Relaxed structures: BeS

In BeS, one S atom in 16 was replaced by C or Sn. All runs used one cell of 32 atoms, in which the atoms and the lattice relaxed.

BeS (F-43m), relaxed in optB88-vdW (VASP):
{"group": "F-43m", "cell": {"a": 4.875}, "sites": [["Be", "4a", 0, 0, 0], ["S", "4d", 0.25, 0.25, 0.75]]}

BeS (F-43m), relaxed in rSCAN (VASP):
{"group": "F-43m", "cell": {"a": 4.858}, "sites": [["Be", "4a", 0, 0, 0], ["S", "4d", 0.25, 0.25, 0.75]]}

Sn substituting for S in BeS (F-43m), 1 in 16, spin-polarized, relaxed in r2SCAN (VASP):
{"group": "I-43m", "cell": {"a": 9.85}, "sites": [["Be", "8c", 0.1412, 0.1412, 0.8588], ["Be", "24g", 0.123, 0.123, 0.3757], ["S", "6b", 0, 0, 0.5], ["S", "24g", 0.0004, 0.2535, 0.7465], ["Sn", "2a", 0, 0, 0]]}

Sn substituting for S in BeS (F-43m), 1 in 16, spin-polarized, relaxed in PBEsol (Quantum ESPRESSO):
{"group": "I-43m", "cell": {"a": 9.778}, "sites": [["Be", "8c", 0.1416, 0.1416, 0.8584], ["Be", "24g", 0.1229, 0.1229, 0.3754], ["S", "6b", 0, 0, 0.5], ["S", "24g", 0.0001, 0.2536, 0.7464], ["Sn", "2a", 0, 0, 0]]}

Sn substituting for S in BeS (F-43m), 1 in 16, spin-polarized, relaxed in optB88-vdW (VASP):
{"group": "I-43m", "cell": {"a": 9.858}, "sites": [["Be", "8c", 0.1415, 0.1415, 0.8585], ["Be", "24g", 0.1229, 0.1229, 0.3756], ["S", "6b", 0, 0, 0.5], ["S", "24g", 0.0004, 0.2536, 0.7464], ["Sn", "2a", 0, 0, 0]]}

Sn substituting for S in BeS (F-43m), 1 in 16, spin-polarized, relaxed in rSCAN (VASP):
{"group": "I-43m", "cell": {"a": 9.822}, "sites": [["Be", "8c", 0.1414, 0.1414, 0.8586], ["Be", "24g", 0.123, 0.123, 0.3757], ["S", "6b", 0, 0, 0.5], ["S", "24g", 0.0004, 0.2536, 0.7464], ["Sn", "2a", 0, 0, 0]]}
